Trigonal MgZn3SnO6 from first principles

The starting structure is that of Zn3In2O6 (R3m), with In replaced by equal parts of Mg and Sn in one ordered arrangement.

Method
The geometry is from PBE (VASP, 520 eV cutoff) under symmetry constraints. Values from the machine-learned potential SevenNet-l3i5 follow a separate relaxation.

Computing times, on virtual CPUs of a shared server
Method | k-points | One run
PBE (VASP) | 9×9×9 | 2.3 min on 4 CPUs
SevenNet-l3i5 | n/a | under 1 s on 1 CPU
One run is the wall time to compute the 11-atom cell from scratch, at fixed geometry with those k-points, plus any analysis of its bands, orbitals and charges, which differs between methods.

A machine-learned potential finds that this structure, once disturbed, distorts and gains at least 10 meV per atom.

Structure
{"space_group": "R3m (No. 160, hexagonal axes)", "abc_angstrom": [3.383, 3.383, 40.994], "angles": [90, 90, 120], "sites": [["O", "3a", 0, 0, 0.0823], ["O", "3a", 0, 0, 0.9335], ["O", "3a", 0, 0, 0.809], ["O", "3a", 0, 0, 0.2038], ["O", "3a", 0, 0, 0.6866], ["O", "3a", 0, 0, 0.3103], ["Mg", "3a", 0, 0, 0.132], ["Zn", "3a", 0, 0, 0.737], ["Zn", "3a", 0, 0, 0.2544], ["Zn", "3a", 0, 0, 0.859], ["Sn", "3a", 0, 0, 0.9922]]}

Mg has 4 O at 2.00 to 2.04 Å; Sn has 7 O at 2.05 to 2.40 Å.

Properties
Property | PBE | SevenNet-l3i5
Band gap (eV) | 0.19 | n/a
Formation energy (eV/atom) | −1.624 | −1.627
Volume per atom (Å³) | 12.31 | 12.35
Bulk modulus (GPa) | n/a | 129

The PBE gap is so narrow that the bands may be crossed or inverted. The force field rigid-ion Morse has no result, as it relaxes the parent to another structure.

Stability
At 0 K, SevenNet-l3i5 finds it unstable, with imaginary vibration in a supercell of 44 atoms (down to 72i cm⁻¹).